Crystal record: TiTaCo3Al3 (P-4m2)

The starting structure is that of TiCo3 (Pm-3m), with 1/2 of the Co replaced by Al and 1/2 of the Ti replaced by Ta in one ordered arrangement.

We optimised the atoms and lattice with plane-wave PBEsol in VASP, keeping the symmetry. For comparison we relaxed it with the machine-learned potential PET-OMat-S.

Computing times, on virtual CPUs of a shared server
Method | k-points | One run
PBEsol (VASP) | 10×10×5 | 3.6 min on 4 CPUs
PET-OMat-S | n/a | under 1 s on 1 CPU
One run is the wall time to compute the 8-atom cell from scratch, at fixed geometry with those k-points, plus any analysis of its bands, orbitals and charges, which differs between methods.

The density of states is a broadened average over interpolated bands, and can be 20% or more from the value at the Fermi level itself. Bulk TiTaCo3Al3 was computed with parallel spins. At its relaxed geometry under PBEsol, one antiparallel start ends within 15 meV per magnetic atom, so the true order is left open.

Tetragonal, P-4m2 (No. 115), with a = 3.712 Å, c = 7.667 Å
Al 2g (1/2, 0, 0.236), 1c (1/2, 1/2, 1/2)
Ti 1a (0, 0, 0)
Co 1b (1/2, 1/2, 0), 2g (0, 1/2, 0.254)
Ta 1d (0, 0, 1/2)

At 0 K, PET-OMat-S finds no imaginary vibration in a supercell of 32 atoms.

Property | Method and value
Formation energy (eV/atom) | PBEsol gives −0.256, PET-OMat-S gives −0.269
Spin moment per atom (μB) | PBEsol gives 0.04
Volume per atom (Å³) | PBEsol gives 13.20, PET-OMat-S gives 13.70
Bulk modulus (GPa) | PET-OMat-S gives 148
Density of states at E_F (states/eV per atom) | PBEsol gives 1.07

It has no band gap in PBEsol, and the states at the Fermi level are mainly Co d.